CaCuAl (P-62m)

The starting structure is a calculated one from the Alexandria database (agm002249523).

The geometry is from r2SCAN (our DFT code, 500 eV cutoff) under symmetry constraints. Values from the hybrid HSE06 (our DFT code) and PBEsol (our DFT code) follow a separate relaxation.

Computing times, on virtual CPUs of a shared AMD EPYC server
Method | k-points | One run
r2SCAN (our DFT code) | 6×6×8 | 76 s on 1 CPU
PBEsol (our DFT code) | 6×6×8 | 45 s on 1 CPU
OFR2 (VASP) | 6×6×8 | not given
r2SCAN+SOC (our DFT code) | 6×6×8 | 2.4 min on 1 CPU
HISS (our DFT code) | 6×6×8 | 62 s on 8 CPUs
HSE06 (our DFT code) | 6×6×8 | 72 s on 8 CPUs
One run is the wall time to compute the 9-atom cell from scratch, at fixed geometry with those k-points, plus any analysis of its bands, orbitals and charges, which differs between methods.

The resistivity is only the part that phonons cause in a perfect, ordered crystal, by the Boltzmann equation with harmonic phonons and no thermal expansion. In tests, half of 74 compounds measured 1.1 to 2 times r2SCAN's value, or 1.2 to 2.1 times PBEsol's, in part from their defects. A quarter measured more, carbides often several times as much, and a few about a third less than was computed. The mean over directions is the inverse of the mean conductivity, and is near a polycrystal's value. HSE06 tends to make a metal's bands too wide and its moments too large, so a GGA is often nearer to measurement. The density of states is a broadened average over interpolated bands, and can be 20% or more from the value at the Fermi level itself.

{"space_group": "P-62m (No. 189)", "abc_angstrom": [7.023, 7.023, 4.163], "angles": [90, 90, 120], "sites": [["Al", "3g", 0, 0.7703, 0.5], ["Ca", "3f", 0, 0.4157, 0], ["Cu", "1a", 0, 0, 0], ["Cu", "2d", 0.3333, 0.6667, 0.5]]}

Property | r2SCAN | HSE06 | PBEsol
Formation energy (eV/atom) | −0.247 | −0.229 | −0.237
Volume per atom (Å³) | 19.76 | 20.37 | 19.26
Resistivity from phonons at 300 K (mean over directions), in μΩ cm | 15.9 | n/a | 15.3
Bulk modulus (GPa) | n/a | n/a | 62
Density of states at E_F (states/eV per atom) | 0.51 | 0.41 | 0.56
Shear modulus (GPa) | n/a | n/a | 36

It has no band gap in r2SCAN. It has none in HISS or HSE06 either.

At 0 K, r2SCAN finds no imaginary vibration in a supercell of 108 atoms.